Relaxed structures: Mo4SSeTe6

In Mo4SSeTe6, every Mo atom was replaced by V, Sn or Re. Each began in the structure of Mo4SSeTe6, and the atoms and the lattice relaxed within its symmetry.

Sn4SSeTe6 (P3m1), held on the lattice of Mo4SSeTe6, relaxed in rev-vdW-DF2 (VASP):
{"group": "P3m1", "cell": {"a": 3.459, "c": 27.449}, "sites": [["S", "1a", 0, 0, 0.5481], ["Se", "1a", 0, 0, 0.2056], ["Sn", "1a", 0, 0, 0.3773], ["Sn", "1a", 0, 0, 0.8738], ["Sn", "1c", "2/3", "1/3", 0.139], ["Sn", "1c", "2/3", "1/3", 0.6077], ["Te", "1a", 0, 0, 0.0508], ["Te", "1a", 0, 0, 0.697], ["Te", "1c", "2/3", "1/3", 0.2929], ["Te", "1c", "2/3", "1/3", 0.4601], ["Te", "1c", "2/3", "1/3", 0.7885], ["Te", "1c", "2/3", "1/3", 0.9592]]}
